Relaxed structures from a DFT study of Na on W's site in WSe2 (P63/mmc)

They can include metastable forms and reference structures, such as a clean host or a free molecule. Learned potentials proposed many of the starting structures, and made any amorphous part.

A periodic cell (NaSe36W17, charge -3), relaxed in r2SCAN+rVV10:
54
Lattice="9.9001 0 0 4.95 8.5737 0 0 0 13.1509" pbc="T T T"
Se 1.765 0.874 1.59
Se 4.935 0.949 1.612
Se 8.127 0.88 1.594
Se 3.3 3.819 1.64
Se 6.629 3.812 1.645
Se 9.891 3.942 1.593
Se 8.287 6.68 1.572
Se 11.53 6.659 1.589
Se 4.959 6.716 1.658
W 3.335 1.897 3.283
W 6.534 1.881 3.284
Na 9.896 1.902 3.288
W 4.961 4.777 3.284
W 11.55 4.819 3.284
W 8.263 4.869 3.283
W 6.719 7.577 3.283
W 9.89 7.596 3.282
W 13.111 7.573 3.283
Se 3.299 3.819 4.927
Se 6.629 3.811 4.919
Se 4.961 6.716 4.911
Se 1.767 0.871 4.975
Se 4.936 0.946 4.954
Se 8.127 0.876 4.975
Se 9.892 3.942 4.977
Se 8.286 6.681 4.993
Se 11.531 6.657 4.976
Se 3.297 1.905 8.191
Se 6.6 1.902 8.191
Se 9.899 1.904 8.195
Se 4.949 4.764 8.196
Se 8.251 4.762 8.19
Se 11.546 4.76 8.187
Se 6.599 7.622 8.191
Se 9.899 7.624 8.199
Se 13.196 7.623 8.189
W 1.659 0.955 9.861
W 4.953 0.967 9.861
W 8.251 0.954 9.86
W 3.3 3.813 9.86
W 6.607 3.812 9.86
W 9.905 3.821 9.86
W 4.954 6.677 9.86
W 8.249 6.669 9.86
W 11.561 6.665 9.86
Se 3.296 1.903 11.534
Se 6.601 1.901 11.532
Se 9.899 1.904 11.525
Se 4.95 4.762 11.525
Se 8.249 4.761 11.53
Se 11.548 4.76 11.531
Se 6.6 7.623 11.531
Se 9.901 7.619 11.523
Se 13.197 7.623 11.531

A periodic cell (NaSe36W17, charge -3, atomic moments summing to 1.6 μB), relaxed in r2SCAN+rVV10:
54
Lattice="9.9001 0 0 4.95 8.5737 0 0 0 13.1509" pbc="T T T"
Se 1.773 0.874 1.575
Se 4.968 0.934 1.565
Se 8.167 0.909 1.594
Se 6.615 3.807 1.649
Se 9.897 3.967 1.574
Se 8.276 6.688 1.591
Se 11.541 6.707 1.571
Se 3.249 3.781 1.674
Se 4.952 6.684 1.652
W 3.388 1.807 3.286
W 6.523 1.861 3.281
Na 9.93 1.925 3.285
W 4.937 4.754 3.284
W 8.243 4.853 3.284
W 11.508 4.889 3.282
W 6.67 7.568 3.284
W 9.914 7.634 3.284
W 13.129 7.577 3.288
Se 3.248 3.784 4.893
Se 6.616 3.805 4.915
Se 4.952 6.682 4.921
Se 1.777 0.874 4.994
Se 4.974 0.932 5.002
Se 8.169 0.904 4.976
Se 9.895 3.965 4.994
Se 8.276 6.687 4.977
Se 11.54 6.7 4.997
Se 3.298 1.903 8.191
Se 6.6 1.901 8.191
Se 9.899 1.905 8.193
Se 4.948 4.763 8.194
Se 8.248 4.761 8.191
Se 11.546 4.761 8.189
Se 6.596 7.621 8.192
Se 9.897 7.623 8.197
Se 13.198 7.626 8.187
W 1.657 0.954 9.859
W 4.954 0.962 9.862
W 8.253 0.956 9.86
W 3.303 3.813 9.86
W 6.604 3.811 9.86
W 9.904 3.819 9.86
W 4.951 6.674 9.86
W 8.248 6.67 9.86
W 11.559 6.67 9.858
Se 3.296 1.902 11.531
Se 6.603 1.9 11.533
Se 9.9 1.904 11.527
Se 4.949 4.761 11.526
Se 8.248 4.76 11.527
Se 11.548 4.762 11.528
Se 6.597 7.621 11.53
Se 9.9 7.618 11.522
Se 13.197 7.623 11.528

A periodic cell (NaSe36W17, charge -1), relaxed in r2SCAN+rVV10:
54
Lattice="9.9001 0 0 4.95 8.5737 0 0 0 13.1509" pbc="T T T"
Se 1.813 0.829 1.573
Se 4.995 0.947 1.597
Se 8.208 0.926 1.609
Se 6.612 3.815 1.644
Se 9.88 4.027 1.575
Se 4.957 6.665 1.639
Se 8.297 6.698 1.562
Se 11.568 6.72 1.597
Se 3.221 3.767 1.687
W 3.362 1.777 3.29
W 6.578 1.886 3.286
Na 9.985 1.961 3.281
W 4.934 4.749 3.288
W 8.203 4.894 3.291
W 11.471 4.885 3.287
W 6.681 7.512 3.282
W 9.924 7.638 3.288
W 13.183 7.602 3.288
Se 3.222 3.767 4.89
Se 6.611 3.813 4.932
Se 4.96 6.666 4.934
Se 1.809 0.834 4.993
Se 5 0.946 4.98
Se 8.215 0.925 4.962
Se 9.879 4.022 5.001
Se 8.293 6.702 5.013
Se 11.569 6.717 4.978
Se 3.31 1.909 8.199
Se 6.612 1.91 8.2
Se 9.912 1.911 8.2
Se 4.956 4.766 8.202
Se 8.258 4.768 8.199
Se 11.559 4.769 8.197
Se 6.609 7.627 8.202
Se 9.911 7.629 8.204
Se 13.21 7.63 8.198
W 1.668 0.962 9.864
W 4.967 0.968 9.863
W 8.268 0.964 9.863
W 3.313 3.819 9.863
W 6.615 3.82 9.863
W 9.916 3.825 9.862
W 4.965 6.679 9.862
W 8.263 6.678 9.863
W 11.571 6.678 9.862
Se 3.309 1.909 11.529
Se 6.613 1.909 11.527
Se 9.911 1.913 11.526
Se 4.956 4.766 11.524
Se 8.26 4.768 11.523
Se 11.56 4.769 11.526
Se 6.609 7.625 11.526
Se 9.913 7.626 11.521
Se 13.211 7.628 11.526

A periodic cell (NaSe36W17, charge -1, atomic moments summing to 1.7 μB), relaxed in r2SCAN+rVV10:
54
Lattice="9.9001 0 0 4.95 8.5737 0 0 0 13.1509" pbc="T T T"
Se 1.767 0.869 1.581
Se 4.958 0.947 1.617
Se 8.145 0.886 1.578
Se 3.283 3.806 1.65
Se 9.883 3.96 1.587
Se 4.957 6.694 1.646
Se 8.276 6.688 1.579
Se 11.537 6.676 1.605
Se 6.628 3.804 1.651
W 3.324 1.861 3.281
W 6.562 1.869 3.292
Na 9.907 1.911 3.287
W 4.952 4.764 3.285
W 11.523 4.818 3.288
W 8.265 4.855 3.286
W 6.684 7.585 3.284
W 9.896 7.616 3.284
W 13.141 7.6 3.278
Se 3.284 3.803 4.919
Se 6.626 3.808 4.925
Se 4.955 6.697 4.918
Se 1.763 0.864 4.985
Se 4.946 0.944 4.954
Se 8.141 0.89 4.993
Se 9.889 3.962 4.987
Se 8.277 6.686 4.99
Se 11.544 6.683 4.962
Se 3.298 1.903 8.196
Se 6.599 1.902 8.195
Se 9.899 1.903 8.196
Se 4.947 4.762 8.199
Se 8.249 4.762 8.195
Se 11.548 4.761 8.194
Se 6.598 7.621 8.197
Se 9.899 7.621 8.201
Se 13.198 7.621 8.195
W 1.656 0.956 9.86
W 4.955 0.961 9.859
W 8.253 0.957 9.859
W 3.303 3.814 9.859
W 6.605 3.813 9.858
W 9.905 3.817 9.858
W 4.954 6.674 9.86
W 8.251 6.671 9.859
W 11.558 6.671 9.859
Se 3.297 1.903 11.525
Se 6.6 1.903 11.524
Se 9.898 1.905 11.522
Se 4.948 4.761 11.52
Se 8.249 4.761 11.521
Se 11.548 4.762 11.522
Se 6.599 7.621 11.524
Se 9.9 7.62 11.518
Se 13.197 7.621 11.523

A periodic cell (NaSe36W17, charge +1), relaxed in r2SCAN+rVV10:
54
Lattice="9.9001 0 0 4.95 8.5737 0 0 0 13.1509" pbc="T T T"
Se 1.802 0.872 1.568
Se 5.016 0.949 1.614
Se 8.2 0.885 1.587
Se 9.862 3.976 1.581
Se 4.979 6.681 1.635
Se 8.278 6.711 1.557
Se 11.53 6.664 1.598
Se 3.266 3.795 1.659
Se 6.634 3.795 1.663
W 13.155 7.617 3.235
W 3.34 1.826 3.257
W 6.582 1.863 3.341
Na 9.953 1.945 3.284
W 4.955 4.76 3.287
W 11.505 4.842 3.31
W 8.251 4.89 3.277
W 6.707 7.556 3.302
W 9.909 7.628 3.287
Se 3.265 3.789 4.909
Se 6.631 3.827 4.943
Se 4.952 6.695 4.914
Se 1.758 0.841 4.989
Se 4.928 0.941 4.971
Se 8.17 0.934 4.988
Se 9.911 3.992 5.006
Se 8.299 6.678 5.018
Se 11.576 6.727 4.964
Se 3.313 1.911 8.204
Se 6.612 1.906 8.199
Se 9.912 1.91 8.2
Se 4.958 4.769 8.203
Se 8.262 4.768 8.202
Se 11.561 4.769 8.2
Se 6.609 7.625 8.204
Se 9.912 7.628 8.207
Se 13.214 7.628 8.204
W 1.667 0.964 9.864
W 4.968 0.966 9.864
W 8.266 0.963 9.863
W 3.313 3.82 9.863
W 6.616 3.82 9.858
W 9.917 3.822 9.861
W 4.965 6.68 9.867
W 8.262 6.677 9.862
W 11.569 6.68 9.862
Se 3.31 1.911 11.527
Se 6.614 1.913 11.522
Se 9.91 1.913 11.525
Se 4.96 4.767 11.522
Se 8.258 4.769 11.521
Se 11.561 4.771 11.522
Se 6.611 7.628 11.522
Se 9.911 7.627 11.519
Se 13.208 7.63 11.526

A periodic cell (NaSe36W17, charge +1, atomic moments summing to 1.5 μB), relaxed in r2SCAN+rVV10:
54
Lattice="9.9001 0 0 4.95 8.5737 0 0 0 13.1509" pbc="T T T"
Se 8.287 6.692 1.535
Se 1.784 0.821 1.583
Se 4.973 0.935 1.593
Se 8.198 0.918 1.61
Se 6.612 3.808 1.642
Se 9.859 4.005 1.577
Se 4.951 6.669 1.636
Se 11.54 6.703 1.59
Se 3.239 3.776 1.666
W 3.344 1.805 3.287
W 6.566 1.877 3.288
Na 9.98 1.967 3.287
W 4.938 4.751 3.284
W 8.21 4.91 3.288
W 11.481 4.858 3.282
W 6.697 7.51 3.28
W 9.9 7.627 3.285
W 13.159 7.598 3.28
Se 3.237 3.78 4.903
Se 6.611 3.809 4.931
Se 4.95 6.671 4.929
Se 1.785 0.823 4.986
Se 4.971 0.933 4.979
Se 8.197 0.917 4.96
Se 9.857 4.008 4.993
Se 8.283 6.699 5.033
Se 11.542 6.704 4.976
Se 3.298 1.901 8.199
Se 6.599 1.902 8.199
Se 9.9 1.903 8.196
Se 4.946 4.759 8.198
Se 8.246 4.761 8.199
Se 11.547 4.76 8.197
Se 6.597 7.617 8.2
Se 9.899 7.621 8.203
Se 13.2 7.62 8.197
W 1.652 0.954 9.86
W 4.953 0.959 9.86
W 8.255 0.956 9.859
W 3.301 3.812 9.859
W 6.601 3.813 9.859
W 9.901 3.814 9.858
W 4.952 6.671 9.86
W 8.25 6.67 9.859
W 11.555 6.67 9.858
Se 3.295 1.903 11.522
Se 6.6 1.904 11.521
Se 9.898 1.906 11.523
Se 4.945 4.761 11.521
Se 8.246 4.762 11.518
Se 11.547 4.762 11.52
Se 6.597 7.618 11.52
Se 9.9 7.619 11.516
Se 13.197 7.62 11.52

A periodic cell (NaSe36W17, charge -2, atomic moments summing to 0.8 μB), relaxed in r2SCAN+rVV10:
54
Lattice="9.9001 0 0 4.95 8.5737 0 0 0 13.1509" pbc="T T T"
Se 1.787 0.854 1.579
Se 4.959 0.942 1.596
Se 8.156 0.9 1.6
Se 6.616 3.809 1.645
Se 9.887 3.975 1.586
Se 4.953 6.695 1.648
Se 8.284 6.683 1.573
Se 11.538 6.689 1.587
Se 3.26 3.792 1.664
W 3.356 1.833 3.285
W 6.544 1.877 3.284
Na 9.93 1.92 3.286
W 4.943 4.763 3.284
W 8.233 4.868 3.287
W 11.509 4.857 3.283
W 6.692 7.552 3.281
W 9.901 7.618 3.284
W 13.133 7.587 3.284
Se 3.26 3.793 4.904
Se 6.615 3.808 4.923
Se 4.954 6.696 4.919
Se 1.789 0.854 4.986
Se 4.962 0.94 4.972
Se 8.156 0.897 4.97
Se 9.886 3.977 4.987
Se 8.283 6.685 4.995
Se 11.539 6.686 4.979
Se 3.298 1.904 8.194
Se 6.599 1.903 8.194
Se 9.899 1.904 8.195
Se 4.947 4.762 8.198
Se 8.248 4.761 8.193
Se 11.546 4.761 8.191
Se 6.598 7.621 8.196
Se 9.898 7.623 8.2
Se 13.197 7.623 8.192
W 1.657 0.956 9.86
W 4.954 0.963 9.861
W 8.253 0.956 9.86
W 3.301 3.813 9.86
W 6.605 3.813 9.86
W 9.904 3.817 9.859
W 4.953 6.675 9.859
W 8.25 6.67 9.86
W 11.559 6.669 9.859
Se 3.296 1.902 11.528
Se 6.6 1.901 11.528
Se 9.898 1.904 11.524
Se 4.947 4.761 11.522
Se 8.249 4.76 11.524
Se 11.548 4.761 11.525
Se 6.598 7.62 11.527
Se 9.901 7.619 11.52
Se 13.197 7.621 11.526

A periodic cell (NaSe36W17, charge -2, atomic moments summing to 2.5 μB), relaxed in r2SCAN+rVV10:
54
Lattice="9.9001 0 0 4.95 8.5737 0 0 0 13.1509" pbc="T T T"
Se 1.759 0.88 1.572
Se 4.963 0.94 1.598
Se 8.162 0.901 1.573
Se 9.89 3.95 1.573
Se 8.272 6.686 1.591
Se 11.541 6.69 1.595
Se 3.272 3.798 1.656
Se 6.621 3.806 1.651
Se 4.954 6.689 1.653
W 3.346 1.842 3.283
W 6.55 1.862 3.285
Na 9.913 1.916 3.285
W 4.944 4.758 3.284
W 8.264 4.843 3.284
W 11.518 4.839 3.285
W 6.674 7.592 3.285
W 9.903 7.623 3.284
W 13.135 7.598 3.284
Se 3.273 3.797 4.912
Se 6.621 3.807 4.917
Se 4.954 6.689 4.917
Se 1.759 0.877 4.996
Se 4.961 0.938 4.971
Se 8.16 0.901 4.996
Se 9.893 3.95 4.996
Se 8.273 6.684 4.978
Se 11.543 6.691 4.973
Se 3.298 1.903 8.194
Se 6.6 1.901 8.193
Se 9.899 1.904 8.195
Se 4.947 4.763 8.196
Se 8.249 4.761 8.193
Se 11.547 4.761 8.192
Se 6.597 7.621 8.195
Se 9.898 7.621 8.2
Se 13.199 7.624 8.192
W 1.657 0.956 9.86
W 4.955 0.961 9.861
W 8.254 0.957 9.86
W 3.303 3.813 9.859
W 6.604 3.812 9.859
W 9.905 3.817 9.859
W 4.953 6.673 9.86
W 8.25 6.67 9.86
W 11.559 6.671 9.859
Se 3.297 1.903 11.528
Se 6.602 1.902 11.528
Se 9.899 1.904 11.524
Se 4.949 4.761 11.523
Se 8.248 4.76 11.524
Se 11.548 4.762 11.524
Se 6.598 7.621 11.526
Se 9.899 7.619 11.52
Se 13.198 7.623 11.526

A periodic cell (NaSe36W17, atomic moments summing to 0.8 μB), relaxed in r2SCAN+rVV10:
54
Lattice="9.9001 0 0 4.95 8.5737 0 0 0 13.1509" pbc="T T T"
Se 1.796 0.859 1.572
Se 4.996 0.949 1.613
Se 8.197 0.906 1.588
Se 9.877 3.99 1.581
Se 4.968 6.679 1.641
Se 8.284 6.702 1.554
Se 11.551 6.691 1.606
Se 3.253 3.787 1.667
Se 6.628 3.806 1.653
W 3.341 1.812 3.275
W 6.587 1.871 3.305
Na 9.951 1.941 3.284
W 4.949 4.756 3.287
W 8.237 4.897 3.284
W 11.492 4.851 3.297
W 6.702 7.54 3.291
W 9.908 7.628 3.287
W 13.168 7.618 3.27
Se 3.254 3.782 4.905
Se 6.626 3.817 4.933
Se 4.959 6.684 4.925
Se 1.78 0.846 4.992
Se 4.965 0.945 4.965
Se 8.188 0.924 4.985
Se 9.896 3.994 5.002
Se 8.292 6.688 5.021
Se 11.568 6.713 4.965
Se 3.312 1.911 8.2
Se 6.612 1.91 8.199
Se 9.913 1.911 8.198
Se 4.958 4.768 8.2
Se 8.26 4.769 8.201
Se 11.561 4.769 8.198
Se 6.61 7.627 8.203
Se 9.912 7.629 8.204
Se 13.213 7.629 8.2
W 1.667 0.963 9.864
W 4.966 0.967 9.863
W 8.267 0.964 9.863
W 3.314 3.82 9.863
W 6.614 3.82 9.861
W 9.916 3.823 9.861
W 4.964 6.678 9.864
W 8.263 6.678 9.863
W 11.569 6.678 9.862
Se 3.311 1.911 11.528
Se 6.613 1.912 11.525
Se 9.912 1.913 11.527
Se 4.959 4.767 11.525
Se 8.26 4.769 11.522
Se 11.561 4.77 11.525
Se 6.61 7.627 11.524
Se 9.913 7.627 11.521
Se 13.211 7.628 11.526

A periodic cell (NaSe36W17, atomic moments summing to 2.4 μB), relaxed in r2SCAN+rVV10:
54
Lattice="9.9001 0 0 4.95 8.5737 0 0 0 13.1509" pbc="T T T"
Se 1.781 0.854 1.591
Se 4.959 0.94 1.601
Se 8.16 0.893 1.608
Se 3.293 3.81 1.65
Se 6.634 3.814 1.645
Se 9.887 3.984 1.588
Se 4.966 6.689 1.644
Se 8.292 6.695 1.575
Se 11.54 6.69 1.592
W 3.342 1.872 3.287
W 6.561 1.885 3.287
Na 9.954 1.948 3.288
W 4.962 4.766 3.287
W 11.539 4.83 3.287
W 8.265 4.872 3.289
W 6.696 7.57 3.285
W 9.909 7.624 3.287
W 13.156 7.583 3.287
Se 3.293 3.809 4.924
Se 6.634 3.813 4.93
Se 4.968 6.689 4.93
Se 1.783 0.853 4.983
Se 4.96 0.939 4.973
Se 8.161 0.891 4.966
Se 9.887 3.983 4.987
Se 8.291 6.697 5
Se 11.541 6.687 4.981
Se 3.31 1.91 8.202
Se 6.611 1.91 8.202
Se 9.912 1.911 8.2
Se 4.96 4.768 8.202
Se 8.26 4.769 8.201
Se 11.56 4.768 8.2
Se 6.61 7.626 8.202
Se 9.911 7.628 8.205
Se 13.211 7.627 8.201
W 1.667 0.964 9.864
W 4.966 0.967 9.863
W 8.268 0.964 9.863
W 3.316 3.822 9.863
W 6.617 3.822 9.863
W 9.916 3.823 9.861
W 4.967 6.68 9.863
W 8.265 6.678 9.862
W 11.569 6.678 9.862
Se 3.309 1.911 11.525
Se 6.612 1.91 11.524
Se 9.911 1.912 11.524
Se 4.96 4.768 11.523
Se 8.261 4.769 11.523
Se 11.56 4.769 11.523
Se 6.61 7.626 11.524
Se 9.911 7.626 11.52
Se 13.21 7.627 11.523

A periodic cell (NaSe36W17, charge -5), relaxed in r2SCAN+rVV10:
54
Lattice="9.9001 0 0 4.95 8.5737 0 0 0 13.1509" pbc="T T T"
Se 4.962 0.93 1.55
Se 1.763 0.88 1.571
Se 8.136 0.89 1.558
Se 6.615 3.806 1.634
Se 9.895 3.964 1.565
Se 4.955 6.681 1.646
Se 8.271 6.688 1.584
Se 11.542 6.701 1.562
Se 3.26 3.786 1.656
W 3.391 1.817 3.275
W 6.504 1.86 3.268
Na 9.903 1.904 3.263
W 4.942 4.754 3.274
W 8.257 4.854 3.268
W 11.52 4.88 3.274
W 6.673 7.575 3.281
W 9.91 7.63 3.276
W 13.125 7.556 3.282
Se 3.261 3.788 4.892
Se 6.622 3.804 4.899
Se 4.954 6.672 4.92
Se 1.759 0.882 4.977
Se 4.97 0.931 4.998
Se 8.158 0.893 4.98
Se 9.895 3.936 4.97
Se 8.273 6.683 4.967
Se 11.539 6.693 4.994
Se 3.298 1.903 8.172
Se 6.604 1.895 8.168
Se 9.904 1.909 8.188
Se 4.953 4.764 8.169
Se 8.242 4.761 8.172
Se 11.55 4.761 8.17
Se 6.594 7.61 8.172
Se 9.902 7.622 8.181
Se 13.196 7.627 8.163
W 1.669 0.941 9.846
W 4.954 0.968 9.849
W 8.249 0.954 9.848
W 3.307 3.814 9.848
W 6.6 3.801 9.847
W 4.946 6.672 9.849
W 8.245 6.666 9.849
W 11.563 6.664 9.848
W 9.9 3.835 9.852
Se 3.298 1.904 11.527
Se 6.605 1.896 11.535
Se 9.905 1.906 11.509
Se 4.954 4.763 11.527
Se 8.236 4.761 11.524
Se 11.552 4.763 11.524
Se 6.596 7.616 11.526
Se 9.903 7.623 11.516
Se 13.195 7.628 11.525

A periodic cell (NaSe36W17, charge -4, atomic moments summing to 0.8 μB), relaxed in r2SCAN+rVV10:
54
Lattice="9.9001 0 0 4.95 8.5737 0 0 0 13.1509" pbc="T T T"
Se 1.77 0.88 1.593
Se 4.962 0.94 1.59
Se 8.161 0.896 1.597
Se 6.629 3.811 1.645
Se 9.904 3.943 1.586
Se 8.292 6.68 1.585
Se 11.546 6.677 1.581
Se 3.292 3.803 1.656
Se 4.969 6.703 1.665
W 3.375 1.86 3.289
W 6.534 1.875 3.283
Na 9.924 1.912 3.298
W 4.962 4.766 3.288
W 11.546 4.848 3.287
W 8.265 4.857 3.284
W 6.715 7.577 3.292
W 9.911 7.607 3.287
W 13.122 7.568 3.292
Se 3.291 3.804 4.92
Se 6.634 3.808 4.919
Se 4.969 6.698 4.921
Se 1.782 0.874 4.992
Se 4.969 0.937 4.982
Se 8.16 0.888 4.98
Se 9.904 3.941 4.989
Se 8.294 6.676 4.99
Se 11.545 6.672 4.994
Se 3.298 1.905 8.184
Se 6.601 1.9 8.183
Se 9.9 1.907 8.191
Se 4.949 4.765 8.186
Se 8.248 4.762 8.184
Se 11.547 4.761 8.18
Se 6.596 7.618 8.184
Se 9.901 7.624 8.193
Se 13.196 7.626 8.18
W 1.662 0.95 9.855
W 4.953 0.968 9.858
W 8.25 0.955 9.857
W 3.301 3.814 9.857
W 6.604 3.809 9.856
W 9.903 3.826 9.858
W 4.951 6.676 9.857
W 8.246 6.669 9.857
W 11.562 6.665 9.856
Se 3.296 1.903 11.533
Se 6.603 1.899 11.535
Se 9.901 1.905 11.521
Se 4.951 4.763 11.528
Se 8.244 4.761 11.529
Se 11.548 4.761 11.531
Se 6.598 7.621 11.531
Se 9.902 7.62 11.521
Se 13.197 7.626 11.53

A periodic cell (NaSe76W37, charge -3, atomic moments summing to 1.7 μB), relaxed in r2SCAN+rVV10:
114
Lattice="-11.5501 -8.5737 0 -13.2001 5.7158 0 -6.6001 0 -13.1509" pbc="T T T"
Se -16.357 -7.708 -11.569
Se -18.153 -4.596 -11.561
Se -26.329 -1.949 -11.552
Se -16.507 -1.822 -11.556
Se -24.722 -4.784 -11.531
Se -21.425 -4.787 -11.507
Se -14.929 -4.806 -11.473
Se -9.968 -1.95 -11.538
Se -23.077 -1.917 -11.527
Se -13.241 -1.937 -11.53
Se -19.813 -1.841 -11.533
Se -24.789 0.926 -11.529
Se -11.607 0.919 -11.535
Se -8.372 0.876 -11.545
Se -21.474 0.976 -11.53
Se -18.17 0.992 -11.527
Se -14.857 0.954 -11.536
Se -19.816 3.85 -11.501
Se -16.456 3.778 -11.542
W -14.75 -6.782 -9.863
Na -18.13 -6.661 -9.864
W -26.362 -3.835 -9.863
W -23.082 -3.826 -9.864
W -13.235 -3.837 -9.863
W -19.823 -3.721 -9.864
W -16.552 -3.661 -9.863
W -24.728 -0.978 -9.863
W -11.602 -0.986 -9.863
W -8.354 -1.001 -9.864
W -21.456 -0.916 -9.863
W -18.151 -0.905 -9.863
W -14.864 -0.935 -9.863
W -23.151 1.882 -9.863
W -19.826 1.933 -9.863
W -16.488 1.901 -9.863
W -13.221 1.886 -9.863
W -9.979 1.854 -9.864
W -18.075 4.697 -9.864
Se -14.928 -4.806 -8.253
Se -16.356 -7.708 -8.159
Se -21.424 -4.786 -8.221
Se -11.589 -4.79 -8.197
Se -18.152 -4.596 -8.167
Se -9.967 -1.95 -8.189
Se -26.329 -1.949 -8.175
Se -23.077 -1.917 -8.2
Se -13.241 -1.937 -8.196
Se -19.813 -1.842 -8.195
Se -16.507 -1.822 -8.17
Se -11.606 0.919 -8.191
Se -8.371 0.877 -8.182
Se -21.474 0.976 -8.196
Se -18.17 0.992 -8.2
Se -14.857 0.953 -8.191
Se -16.456 3.778 -8.185
Se -13.171 3.79 -8.196
Se -19.815 3.85 -8.226
Se -18.148 -6.668 -4.965
Se -14.847 -6.669 -4.956
Se -23.1 -3.808 -4.951
Se -19.803 -3.81 -4.957
Se -16.498 -3.811 -4.959
Se -13.199 -3.813 -4.951
Se -18.151 -0.952 -4.953
Se -14.848 -0.952 -4.951
Se -11.55 -0.954 -4.953
Se -8.25 -0.953 -4.959
Se -4.949 -0.952 -4.958
Se -19.801 1.906 -4.953
Se -16.5 1.907 -4.952
Se -13.2 1.908 -4.952
Se -9.9 1.907 -4.959
Se -11.549 -6.668 -4.944
Se -9.902 -3.812 -4.949
Se -21.452 -0.954 -4.95
Se -14.85 4.766 -4.95
W -13.201 -7.62 -3.281
W -21.451 -4.762 -3.286
W -18.149 -4.761 -3.296
W -14.85 -4.763 -3.287
W -11.55 -4.762 -3.28
W -8.25 -4.764 -3.287
W -23.098 -1.906 -3.279
W -19.801 -1.905 -3.287
W -16.499 -1.907 -3.29
W -13.199 -1.908 -3.286
W -9.899 -1.905 -3.288
W -6.599 -1.904 -3.288
W -18.15 0.954 -3.288
W -14.849 0.955 -3.287
W -11.549 0.954 -3.29
W -8.249 0.953 -3.297
W -4.948 0.953 -3.294
W -16.5 3.812 -3.287
W -13.199 3.812 -3.286
Se -14.852 -6.668 -1.619
Se -11.55 -6.668 -1.611
Se -23.1 -3.811 -1.615
Se -19.798 -3.812 -1.625
Se -16.501 -3.812 -1.624
Se -13.201 -3.811 -1.616
Se -9.898 -3.809 -1.617
Se -6.601 -3.81 -1.622
Se -21.448 -0.952 -1.615
Se -18.149 -0.953 -1.625
Se -14.85 -0.953 -1.624
Se -11.549 -0.952 -1.623
Se -8.248 -0.95 -1.627
Se -4.95 -0.95 -1.623
Se -16.5 1.907 -1.623
Se -13.198 1.907 -1.621
Se -9.897 1.904 -1.627
Se -6.6 1.906 -1.632
Se -14.85 4.764 -1.617

A periodic cell (NaSe76W37, charge -3, atomic moments summing to 1.6 μB), relaxed in r2SCAN+rVV10:
114
Lattice="-11.5501 -8.5737 0 -13.2001 5.7158 0 -6.6001 0 -13.1509" pbc="T T T"
Se -16.357 -7.708 -11.569
Se -18.153 -4.596 -11.561
Se -26.329 -1.949 -11.552
Se -16.507 -1.822 -11.556
Se -24.722 -4.784 -11.531
Se -21.425 -4.787 -11.507
Se -14.929 -4.806 -11.473
Se -9.968 -1.95 -11.538
Se -23.077 -1.917 -11.527
Se -13.241 -1.937 -11.53
Se -19.813 -1.841 -11.533
Se -24.789 0.926 -11.529
Se -11.607 0.919 -11.535
Se -8.372 0.876 -11.545
Se -21.474 0.976 -11.53
Se -18.17 0.992 -11.527
Se -14.857 0.954 -11.536
Se -19.816 3.85 -11.501
Se -16.456 3.778 -11.542
W -14.75 -6.782 -9.863
Na -18.13 -6.661 -9.864
W -26.362 -3.835 -9.863
W -23.082 -3.826 -9.864
W -13.235 -3.837 -9.863
W -19.823 -3.721 -9.864
W -16.552 -3.661 -9.863
W -24.728 -0.978 -9.863
W -11.602 -0.986 -9.863
W -8.354 -1.001 -9.864
W -21.456 -0.916 -9.863
W -18.151 -0.905 -9.863
W -14.864 -0.935 -9.863
W -23.151 1.882 -9.863
W -19.826 1.933 -9.863
W -16.488 1.901 -9.863
W -13.221 1.886 -9.863
W -9.979 1.854 -9.864
W -18.075 4.697 -9.864
Se -14.928 -4.806 -8.253
Se -16.356 -7.708 -8.159
Se -21.424 -4.786 -8.221
Se -11.589 -4.79 -8.197
Se -18.152 -4.596 -8.167
Se -9.967 -1.95 -8.189
Se -26.329 -1.949 -8.175
Se -23.077 -1.917 -8.2
Se -13.241 -1.937 -8.196
Se -19.813 -1.842 -8.195
Se -16.507 -1.822 -8.17
Se -11.606 0.919 -8.191
Se -8.371 0.877 -8.182
Se -21.474 0.976 -8.196
Se -18.17 0.992 -8.2
Se -14.857 0.953 -8.191
Se -16.456 3.778 -8.185
Se -13.171 3.79 -8.196
Se -19.815 3.85 -8.226
Se -18.148 -6.668 -4.965
Se -14.847 -6.669 -4.956
Se -23.1 -3.808 -4.951
Se -19.803 -3.81 -4.957
Se -16.498 -3.811 -4.959
Se -13.199 -3.813 -4.951
Se -18.151 -0.952 -4.953
Se -14.848 -0.952 -4.951
Se -11.55 -0.954 -4.953
Se -8.25 -0.953 -4.959
Se -4.949 -0.952 -4.958
Se -19.801 1.906 -4.953
Se -16.5 1.907 -4.952
Se -13.2 1.908 -4.952
Se -9.9 1.907 -4.959
Se -11.549 -6.668 -4.944
Se -9.902 -3.812 -4.949
Se -21.452 -0.954 -4.95
Se -14.85 4.766 -4.95
W -13.201 -7.62 -3.281
W -21.451 -4.762 -3.286
W -18.149 -4.761 -3.296
W -14.85 -4.763 -3.287
W -11.55 -4.762 -3.28
W -8.25 -4.764 -3.287
W -23.098 -1.906 -3.279
W -19.801 -1.905 -3.287
W -16.499 -1.907 -3.29
W -13.199 -1.908 -3.286
W -9.899 -1.905 -3.288
W -6.599 -1.904 -3.288
W -18.15 0.954 -3.288
W -14.849 0.955 -3.287
W -11.549 0.954 -3.29
W -8.249 0.953 -3.297
W -4.948 0.953 -3.294
W -16.5 3.812 -3.287
W -13.199 3.812 -3.286
Se -14.852 -6.668 -1.619
Se -11.55 -6.668 -1.611
Se -23.1 -3.811 -1.615
Se -19.798 -3.812 -1.625
Se -16.501 -3.812 -1.624
Se -13.201 -3.811 -1.616
Se -9.898 -3.809 -1.617
Se -6.601 -3.81 -1.622
Se -21.448 -0.952 -1.615
Se -18.149 -0.953 -1.625
Se -14.85 -0.953 -1.624
Se -11.549 -0.952 -1.623
Se -8.248 -0.95 -1.627
Se -4.95 -0.95 -1.623
Se -16.5 1.907 -1.623
Se -13.198 1.907 -1.621
Se -9.897 1.904 -1.627
Se -6.6 1.906 -1.632
Se -14.85 4.764 -1.617
